Relaxed structures: B2NAs

The amount of C in B2NAs was varied, by putting it in place of one N atom in cells of 32 and 16 atoms. In each cell the atoms and the lattice relaxed.

C substituting for N in B2NAs (C2/m), 12.5% C, relaxed in PBE (VASP):
32
Lattice="-1.0018 5.4272 5.3118 0.9952 5.426 -5.3112 -5.2304 -1.3543 -5.3045" pbc="T T T"
As -3.379 4.02 -7.988
B -2.787 5.429 -6.601
B -2.764 2.658 -6.497
B -0.993 5.429 -6.152
N -0.784 4.077 -5.411
N -3.421 2.671 -5.21
C -3.391 5.425 -5.208
N -3.419 8.18 -5.211
B -3.279 1.345 -4.475
B -3.324 4.028 -4.491
B -3.313 6.826 -4.488
B -1.522 4.166 -4.167
B -1.517 6.699 -4.17
As -4.421 1.393 -2.678
As -4.46 4.1 -2.69
As -4.453 6.766 -2.697
As -0.852 2.797 -2.635
As -0.766 5.433 -2.579
As -0.814 8.062 -2.632
B -3.777 2.757 -1.196
B -3.735 5.436 -1.166
B -1.955 2.718 -0.802
B -1.968 5.428 -0.791
B -1.94 8.141 -0.794
N -1.781 1.357 -0.105
N -1.801 4.064 -0.069
N -1.802 6.794 -0.063
N -4.413 5.428 0.115
B -4.262 4.079 0.831
B -2.425 4.034 1.241
B -2.434 6.814 1.246
As -1.836 5.425 2.673

C substituting for N in B2NAs (C2/m), 25% C, relaxed in PBE (VASP):
16
Lattice="-0.0022 5.507 -0.0002 0.9301 -0.0002 -5.3239 -6.1185 -1.3744 -0.0459" pbc="T T T"
C -3.391 0 -5.189
N -3.422 2.752 -5.204
B -3.312 1.409 -4.486
B -3.307 4.098 -4.49
B -1.454 1.346 -4.184
B -1.46 4.166 -4.185
As -0.804 0.002 -2.69
As -4.377 1.407 -2.667
As -0.847 2.759 -2.725
As -4.36 4.099 -2.659
B -3.748 0.006 -1.276
B -3.756 2.747 -1.191
B -1.956 0.001 -0.868
B -1.885 2.757 -0.843
N -1.722 1.386 -0.151
N -1.725 4.127 -0.151
